Relaxed structures: Sc3NbO

One point defect at a time was put into Sc3NbO: O vacancy; Nb-on-Sc antisite. The perfect cell has 40 atoms. Its lattice was held, and the atoms relaxed.

Sc3NbO (Pm-3m), relaxed in PBEsol:
{"group": "Pm-3m", "cell": {"a": 4.374}, "sites": [["Nb", "1a", 0, 0, 0], ["O", "1b", 0.5, 0.5, 0.5], ["Sc", "3c", 0, 0.5, 0.5]]}

A neutral O vacancy in Sc3NbO (Pm-3m), 40-atom cell, relaxed in r2SCAN:
{"group": "Pm-3m", "cell": {"a": 8.85}, "sites": [["Nb", "8g", 0.2447, 0.2447, 0.2447], ["O", "1b", 0.5, 0.5, 0.5], ["O", "3c", 0, 0.5, 0.5], ["O", "3d", 0, 0, 0.5], ["Sc", "6e", 0, 0, 0.2599], ["Sc", "6f", 0.2502, 0.5, 0.5], ["Sc", "12h", 0, 0.2504, 0.5]]}

A neutral O vacancy in Sc3NbO (Pm-3m), 40-atom cell, relaxed in PBEsol:
{"group": "Pm-3m", "cell": {"a": 8.749}, "sites": [["Nb", "8g", 0.2457, 0.2457, 0.2457], ["O", "1b", 0.5, 0.5, 0.5], ["O", "3c", 0, 0.5, 0.5], ["O", "3d", 0, 0, 0.5], ["Sc", "6e", 0, 0, 0.2574], ["Sc", "6f", 0.2501, 0.5, 0.5], ["Sc", "12h", 0, 0.2502, 0.5]]}

A neutral Nb-on-Sc antisite in Sc3NbO (Pm-3m), 40-atom cell, relaxed in r2SCAN:
{"group": "P4/mmm", "cell": {"a": 8.85, "c": 8.85}, "sites": [["Nb", "1a", 0, 0, 0], ["Nb", "4j", 0.236, 0.236, 0], ["Nb", "4k", 0.2529, 0.2529, 0.5], ["O", "2g", 0, 0, 0.2558], ["O", "2h", 0.5, 0.5, 0.2423], ["O", "4i", 0, 0.5, 0.2497], ["Sc", "1b", 0, 0, 0.5], ["Sc", "1c", 0.5, 0.5, 0], ["Sc", "1d", 0.5, 0.5, 0.5], ["Sc", "2e", 0, 0.5, 0.5], ["Sc", "2f", 0, 0.5, 0], ["Sc", "8s", 0, 0.249, 0.2506], ["Sc", "8t", 0.249, 0.5, 0.2507]]}

A neutral Nb-on-Sc antisite in Sc3NbO (Pm-3m), 40-atom cell, relaxed in PBEsol:
{"group": "P4/mmm", "cell": {"a": 8.749, "c": 8.749}, "sites": [["Nb", "1a", 0, 0, 0], ["Nb", "4j", 0.2366, 0.2366, 0], ["Nb", "4k", 0.2528, 0.2528, 0.5], ["O", "2g", 0, 0, 0.2543], ["O", "2h", 0.5, 0.5, 0.2437], ["O", "4i", 0, 0.5, 0.2499], ["Sc", "1b", 0, 0, 0.5], ["Sc", "1c", 0.5, 0.5, 0], ["Sc", "1d", 0.5, 0.5, 0.5], ["Sc", "2e", 0, 0.5, 0.5], ["Sc", "2f", 0, 0.5, 0], ["Sc", "8s", 0, 0.2492, 0.251], ["Sc", "8t", 0.2492, 0.5, 0.2504]]}
